Relaxed structures: Hf2PdAl3

One point defect at a time was put into Hf2PdAl3: Pd-on-Al antisite; Hf vacancy; Al-on-Hf antisite. The perfect cell has 36 atoms. Its lattice was held, and the atoms relaxed.

A neutral Pd-on-Al antisite in Hf2PdAl3 (P63/mmc), 36-atom cell, relaxed in r2SCAN:
{"group": "C2", "cell": {"a": 15.89, "b": 9.174, "c": 9.869, "beta": 122.46}, "sites": [["Al", "2b", 0, 0.7458, 0.5], ["Al", "4c", 0.0818, 0.8313, 0.9996], ["Al", "4c", 0.0823, 0.5011, 0.5012], ["Al", "4c", 0.0831, 0.3419, 0.9998], ["Al", "4c", 0.0846, 0.0003, 0.4995], ["Al", "4c", 0.1649, 0.0883, 0.9992], ["Al", "4c", 0.1683, 0.2452, 0.5049], ["Al", "4c", 0.2476, 0.0006, 0.4982], ["Al", "4c", 0.2483, 0.3329, 0.0004], ["Hf", "4c", 0.0589, 0.2508, 0.6827], ["Hf", "4c", 0.0606, 0.0821, 0.1803], ["Hf", "4c", 0.1028, 0.7451, 0.3092], ["Hf", "4c", 0.1087, 0.5839, 0.8183], ["Hf", "4c", 0.2292, 0.7506, 0.6826], ["Hf", "4c", 0.2293, 0.5842, 0.182], ["Pd", "2a", 0, 0.5962, 0], ["Pd", "4c", 0.0828, 0.9148, 0.7488], ["Pd", "4c", 0.0867, 0.4099, 0.2594], ["Pd", "4c", 0.2493, 0.9158, 0.2489]]}

A neutral Pd-on-Al antisite in Hf2PdAl3 (P63/mmc), 36-atom cell, relaxed in PBEsol:
{"group": "C2", "cell": {"a": 15.843, "b": 9.147, "c": 9.806, "beta": 122.58}, "sites": [["Al", "2b", 0, 0.7457, 0.5], ["Al", "4c", 0.0817, 0.8307, 0.9996], ["Al", "4c", 0.0823, 0.5013, 0.5015], ["Al", "4c", 0.0832, 0.3422, 0.9998], ["Al", "4c", 0.0848, 0.0003, 0.4997], ["Al", "4c", 0.1648, 0.0885, 0.9991], ["Al", "4c", 0.1685, 0.245, 0.5052], ["Al", "4c", 0.2474, 0.0006, 0.4979], ["Al", "4c", 0.2483, 0.3326, 0.0005], ["Hf", "4c", 0.0588, 0.2508, 0.6823], ["Hf", "4c", 0.0603, 0.0826, 0.1796], ["Hf", "4c", 0.1027, 0.7453, 0.3093], ["Hf", "4c", 0.1087, 0.5837, 0.8188], ["Hf", "4c", 0.2288, 0.584, 0.1815], ["Hf", "4c", 0.2291, 0.7506, 0.6823], ["Pd", "2a", 0, 0.5958, 0], ["Pd", "4c", 0.0827, 0.9148, 0.7491], ["Pd", "4c", 0.0866, 0.4102, 0.2591], ["Pd", "4c", 0.2491, 0.9159, 0.2486]]}

A neutral Hf vacancy in Hf2PdAl3 (P63/mmc), 36-atom cell, relaxed in r2SCAN:
{"group": "R3", "cell": {"a": 9.174, "c": 24.983}, "sites": [["Al", "9b", 0.0001, 0.8342, 0.2483], ["Al", "9b", 0.0011, 0.8375, 0.5834], ["Al", "9b", 0.0058, 0.5003, 0.7503], ["Al", "9b", 0.1637, 0.3334, 0.7507], ["Al", "9b", 0.1644, 0.1629, 0.9168], ["Al", "9b", 0.1662, 0.3388, 0.4165], ["Hf", "3a", 0, 0, 0.0235], ["Hf", "3a", 0, 0, 0.1441], ["Hf", "3a", 0, 0, 0.4735], ["Hf", "3a", 0, 0, 0.6897], ["Hf", "3a", 0, 0, 0.8113], ["Hf", "9b", 0.0002, 0.3245, 0.3121], ["Hf", "9b", 0.0022, 0.3345, 0.1894], ["Pd", "9b", 0.0022, 0.664, 0.1666], ["Pd", "9b", 0.003, 0.6692, 0.6665]]}

A neutral Hf vacancy in Hf2PdAl3 (P63/mmc), 36-atom cell, relaxed in PBEsol:
{"group": "R3", "cell": {"a": 9.147, "c": 24.788}, "sites": [["Al", "9b", 0, 0.8344, 0.2486], ["Al", "9b", 0.0001, 0.4969, 0.4173], ["Al", "9b", 0.0011, 0.8377, 0.5834], ["Al", "9b", 0.0053, 0.4998, 0.7502], ["Al", "9b", 0.1642, 0.1628, 0.9166], ["Al", "9b", 0.1658, 0.3382, 0.4164], ["Hf", "3a", 0, 0, 0.0237], ["Hf", "3a", 0, 0, 0.1441], ["Hf", "3a", 0, 0, 0.4737], ["Hf", "3a", 0, 0, 0.69], ["Hf", "3a", 0, 0, 0.811], ["Hf", "9b", 0, 0.3255, 0.3119], ["Hf", "9b", 0.0022, 0.3347, 0.1895], ["Pd", "9b", 0.0022, 0.6713, 0.4998], ["Pd", "9b", 0.0029, 0.6689, 0.6665]]}

A neutral Al-on-Hf antisite in Hf2PdAl3 (P63/mmc), 36-atom cell, relaxed in r2SCAN:
{"group": "R3", "cell": {"a": 9.174, "c": 24.983}, "sites": [["Al", "3a", 0, 0, 0.3531], ["Al", "9b", 0, 0.8342, 0.2466], ["Al", "9b", 0.0001, 0.4999, 0.4164], ["Al", "9b", 0.0002, 0.8366, 0.5844], ["Al", "9b", 0.0075, 0.4992, 0.7512], ["Al", "9b", 0.1641, 0.1637, 0.9172], ["Al", "9b", 0.1648, 0.3403, 0.4172], ["Hf", "3a", 0, 0, 0.0241], ["Hf", "3a", 0, 0, 0.1452], ["Hf", "3a", 0, 0, 0.4764], ["Hf", "3a", 0, 0, 0.69], ["Hf", "3a", 0, 0, 0.8113], ["Hf", "9b", 0.0002, 0.3345, 0.1896], ["Hf", "9b", 0.0024, 0.3355, 0.9778], ["Pd", "9b", 0.0029, 0.6738, 0.4992], ["Pd", "9b", 0.0142, 0.6675, 0.0003]]}

A neutral Al-on-Hf antisite in Hf2PdAl3 (P63/mmc), 36-atom cell, relaxed in PBEsol:
{"group": "R3", "cell": {"a": 9.147, "c": 24.788}, "sites": [["Al", "3a", 0, 0, 0.3531], ["Al", "9b", 0, 0.8345, 0.2465], ["Al", "9b", 0.0001, 0.4999, 0.4163], ["Al", "9b", 0.0003, 0.8368, 0.5844], ["Al", "9b", 0.0074, 0.4989, 0.7513], ["Al", "9b", 0.1639, 0.1634, 0.9171], ["Al", "9b", 0.1646, 0.3402, 0.4172], ["Hf", "3a", 0, 0, 0.0242], ["Hf", "3a", 0, 0, 0.145], ["Hf", "3a", 0, 0, 0.4766], ["Hf", "3a", 0, 0, 0.6902], ["Hf", "3a", 0, 0, 0.8111], ["Hf", "9b", 0.0001, 0.3346, 0.1897], ["Hf", "9b", 0.0021, 0.3351, 0.9777], ["Pd", "9b", 0.0028, 0.6738, 0.4992], ["Pd", "9b", 0.014, 0.6675, 0.0003]]}
